Relaxed structures: LaLuO3

Films of LaLuO3 with (11-20) faces were cut to different thicknesses. Each has the bulk's composition, and bare surfaces. Indices refer to the conventional cell of the ordered crystal (P3m1). The in-plane lattice was held at the bulk's, and all atoms relaxed.

The (11-20) surface of LaLuO3 (P3m1), 3.8 Å film, relaxed in PBE (Quantum ESPRESSO):
10
Lattice="5.9985 0 0 0 6.5016 0 0 0 14.882" pbc="T T F"
O 3.846 3.325 6.124
La 1.592 3.396 6.386
O 2.329 5.516 6.751
O 5.756 0.73 6.927
Lu 4.472 5.455 7.13
Lu 4.472 2.204 7.752
O 5.756 3.981 7.955
O 2.329 2.265 8.131
La 1.592 0.145 8.496
O 3.846 0.074 8.758

The (11-20) surface of LaLuO3 (P3m1), 5.6 Å film, relaxed in PBE (Quantum ESPRESSO):
15
Lattice="5.9985 0 0 0 6.5016 0 0 0 16.764" pbc="T T F"
O 2.075 5.434 6.193
La 1.584 3.098 6.55
Lu 4.063 5.534 6.484
O 4.027 3.535 6.586
O 5.925 1.246 6.905
O 2.477 2.015 8.382
Lu 4.658 2.325 8.382
O 0.453 3.972 8.382
O 3.844 6.109 8.382
La 1.206 6.4 8.382
O 5.925 1.246 9.859
La 1.584 3.098 10.214
O 4.027 3.535 10.178
Lu 4.063 5.534 10.28
O 2.075 5.434 10.571

The (11-20) surface of LaLuO3 (P3m1), 7.5 Å film, relaxed in PBE (Quantum ESPRESSO):
20
Lattice="5.9985 0 0 0 6.5016 0 0 0 18.646" pbc="T T F"
La 1.647 3.446 6.317
O 3.955 3.379 6.395
O 2.383 5.553 6.52
O 5.62 0.745 6.901
Lu 4.463 5.454 7.028
Lu 4.33 2.113 8.029
O 2.157 2.148 8.051
O 0.151 4.333 8.051
La 1.386 6.482 8.409
O 3.9 6.44 8.782
O 3.9 3.19 9.864
La 1.386 3.231 10.237
O 0.151 1.082 10.595
O 2.157 5.399 10.595
Lu 4.33 5.363 10.617
Lu 4.463 2.203 11.618
O 5.62 3.996 11.745
O 2.383 2.303 12.126
O 3.955 0.128 12.251
La 1.647 0.196 12.329
